Relaxed structures: IrCo2Al

In IrCo2Al, every Co atom was replaced by Mo or Rh. Each began in the structure of IrCo2Al, and the atoms and the lattice relaxed within its symmetry.

IrCo2Al (P4/mmm), spin-polarized, relaxed in PBEsol (VASP) (doubtful):
{"group": "P4/mmm", "cell": {"a": 2.632, "c": 6.818}, "sites": [["Al", "1b", 0, 0, 0.5], ["Co", "2h", 0.5, 0.5, 0.2544], ["Ir", "1a", 0, 0, 0]]}

IrRh2Al (P4/mmm), held on the lattice of IrCo2Al, relaxed in PBEsol (VASP) (doubtful):
{"group": "P4/mmm", "cell": {"a": 2.631, "c": 6.822}, "sites": [["Al", "1b", 0, 0, 0.5], ["Ir", "1a", 0, 0, 0], ["Rh", "2h", 0.5, 0.5, 0.2676]]}
